Relaxed structures: Mg2Cd3STe4

In Mg2Cd3STe4, every Cd atom was replaced by Zn or Hg. Each began in the structure of Mg2Cd3STe4, and the atoms and the lattice relaxed within its symmetry.

Mg2Hg3STe4 (Cm), held on the lattice of Mg2Cd3STe4, relaxed in PBE (VASP):
{"group": "Cm", "cell": {"a": 15.056, "b": 4.539, "c": 11.129, "beta": 119.87}, "sites": [["Hg", "2a", 0.1189, 0.5, 0.409], ["Hg", "2a", 0.1964, 0, 0.8056], ["Hg", "2a", 0.3093, 0.5, 0.2251], ["Mg", "2a", 0.3794, 0, 0.5686], ["Mg", "2a", 0.4926, 0.5, 0.9885], ["S", "2a", 0.3101, 0.5, 0.4634], ["Te", "2a", 0.0073, 0, 0.2497], ["Te", "2a", 0.0893, 0.5, 0.6427], ["Te", "2a", 0.2005, 0, 0.0643], ["Te", "2a", 0.3961, 0, 0.8332]]}
